Relaxed structures: Ag2In3

Films of Ag2In3 were cut with (100) or (110) faces. Each has the bulk's composition, and bare surfaces. The in-plane lattice was held at the bulk's, and all atoms relaxed.

Ag2In3 (C2/m), relaxed in optB88-vdW (SIESTA) (doubtful: it relaxed to a cell whose proportions differ from the given one's by over 8%):
{"group": "C2/m", "cell": {"a": 10.783, "b": 3.206, "c": 7.834, "beta": 121.75}, "sites": [["Ag", "4i", 0.1156, 0.5, 0.3926], ["In", "2a", 0, 0, 0], ["In", "4i", 0.1701, 0, 0.7595]]}

The (100) surface of Ag2In3 (C2/m), 9.0 Å film, relaxed in r2SCAN (our DFT code):
10
Lattice="7.1855 0 0 0 3.2608 0 0 0 20.6062" pbc="T T F"
In 0.82 1.63 6.438
In 5.164 1.63 7.32
Ag 2.832 0 7.759
Ag 7.084 0 9.039
In 2.032 1.63 10.118
In 4.627 0 10.488
Ag 6.76 1.63 11.567
Ag 3.826 1.63 12.848
In 1.494 0 13.286
In 5.838 0 14.169

The (100) surface of Ag2In3 (C2/m), 9.0 Å film, relaxed in optB88-vdW (SIESTA):
10
Lattice="7.8421 0 0 0 3.2041 0 0 0 20.6062" pbc="T T F"
In 1.154 1.602 6.585
In 5.84 1.602 7.211
Ag 3.385 0 7.916
Ag 7.721 0 9.059
In 2.168 1.602 10.152
In 5.099 0 10.454
Ag 7.389 1.602 11.547
Ag 3.882 1.602 12.69
In 1.427 0 13.395
In 6.113 0 14.021

The (110) surface of Ag2In3 (C2/m), 9.0 Å film, relaxed in r2SCAN (our DFT code):
15
Lattice="5.4971 -0.1131 0 -2.0912 6.4403 0 0 0 21.3204" pbc="T T F"
In 3.226 0.929 7.02
In -1.252 5.303 6.974
Ag 0.442 1.623 7.303
In 1.547 4.19 8.121
Ag 4.258 3.106 8.973
Ag 1.868 1.659 9.721
In 4.661 0.28 9.887
In -0.196 5.387 10.66
In 2.536 3.941 11.433
Ag -0.168 2.676 11.6
Ag 2.939 1.115 12.347
In 0.153 0.145 13.2
Ag 1.258 2.712 14.017
In 3.971 3.292 14.3
In 0.86 5.472 14.346

The (110) surface of Ag2In3 (C2/m), 9.0 Å film, relaxed in PBEsol (our DFT code):
15
Lattice="5.4509 0.0009 0 -1.9407 6.4154 0 0 0 21.3204" pbc="T T F"
In 3.192 0.967 7.083
In -1.217 5.347 7.12
Ag 0.423 1.658 7.344
In 1.556 4.181 8.15
Ag 4.244 3.213 9.018
Ag 1.876 1.695 9.731
In 4.632 0.4 9.907
In -0.082 5.399 10.66
In 2.595 3.983 11.414
Ag -0.1 2.687 11.589
Ag 2.984 1.17 12.302
In 0.22 0.201 13.17
Ag 1.353 2.724 13.977
In 4.036 3.416 14.238
In 1.053 5.45 14.2

The (110) surface of Ag2In3 (C2/m), 9.0 Å film, relaxed in optB88-vdW (SIESTA):
15
Lattice="5.6232 0.1413 0 -1.8353 6.7248 0 0 0 21.3204" pbc="T T F"
In 3.248 1.275 6.939
In -1.231 5.617 6.877
Ag 0.4 1.784 7.387
In 1.599 4.492 8.101
Ag 4.363 3.598 9.029
Ag 2.008 1.892 9.737
In 4.825 0.542 9.827
In 0.056 5.699 10.66
In 2.745 4.273 11.493
Ag -0.061 2.781 11.583
Ag 3.207 1.216 12.292
In 0.348 0.182 13.219
Ag 1.546 2.889 13.933
In 4.322 3.539 14.381
In 1.342 5.781 14.443
